Relaxed structures: VRuN

In VRuN, one N atom in 10 (next to 2 Ru and 4 V) was replaced by O or Se. All runs used one cell of 30 atoms, in which the atoms and the lattice relaxed.

O substituting for N (next to 2 Ru and 4 V) in VRuN (I-4m2), 1 in 10, relaxed in r2SCAN:
{"group": "I-4", "cell": {"a": 9.001, "c": 8.051}, "sites": [["N", "2d", 0, 0.5, 0.75], ["N", "8g", 0.0967, 0.2981, 0.0048], ["N", "8g", 0.1006, 0.8012, 0.2646], ["O", "2b", 0, 0, 0.5], ["Ru", "4e", 0, 0, 0.2283], ["Ru", "8g", 0.0831, 0.2914, 0.7326], ["Ru", "8g", 0.0966, 0.3065, 0.2743], ["V", "4f", 0, 0.5, 0.5071], ["V", "8g", 0.1017, 0.8034, 0.0167], ["V", "8g", 0.1096, 0.7932, 0.5117]]}

O substituting for N (next to 2 Ru and 4 V) in VRuN (I-4m2), 1 in 10, relaxed in PBE:
{"group": "I-4", "cell": {"a": 9.034, "c": 8.132}, "sites": [["N", "2d", 0, 0.5, 0.75], ["N", "8g", 0.0973, 0.2984, 0.0047], ["N", "8g", 0.0995, 0.8015, 0.2635], ["O", "2b", 0, 0, 0.5], ["Ru", "4e", 0, 0, 0.2281], ["Ru", "8g", 0.0881, 0.2933, 0.7357], ["Ru", "8g", 0.0978, 0.3041, 0.2714], ["V", "4f", 0, 0.5, 0.5094], ["V", "8g", 0.1006, 0.8028, 0.0168], ["V", "8g", 0.1077, 0.7932, 0.5079]]}

Se substituting for N (next to 2 Ru and 4 V) in VRuN (I-4m2), 1 in 10, relaxed in r2SCAN:
{"group": "I-4", "cell": {"a": 9.159, "c": 8.128}, "sites": [["N", "2d", 0, 0.5, 0.75], ["N", "8g", 0.0863, 0.2968, 0.9734], ["N", "8g", 0.1003, 0.8001, 0.2445], ["Ru", "4e", 0, 0, 0.2021], ["Ru", "8g", 0.0907, 0.2964, 0.7152], ["Ru", "8g", 0.0923, 0.3156, 0.2555], ["Se", "2b", 0, 0, 0.5], ["V", "4f", 0, 0.5, 0.0087], ["V", "8g", 0.103, 0.7941, 0.0006], ["V", "8g", 0.1108, 0.7662, 0.4851]]}

Se substituting for N (next to 2 Ru and 4 V) in VRuN (I-4m2), 1 in 10, relaxed in PBE:
{"group": "I-4", "cell": {"a": 9.192, "c": 8.205}, "sites": [["N", "2d", 0, 0.5, 0.75], ["N", "8g", 0.0864, 0.297, 0.9719], ["N", "8g", 0.1011, 0.8001, 0.2462], ["Ru", "4e", 0, 0, 0.2041], ["Ru", "8g", 0.0907, 0.2967, 0.716], ["Ru", "8g", 0.0921, 0.3143, 0.2535], ["Se", "2b", 0, 0, 0.5], ["V", "4f", 0, 0.5, 0.0086], ["V", "8g", 0.1015, 0.7941, 0.0037], ["V", "8g", 0.112, 0.7669, 0.4853]]}
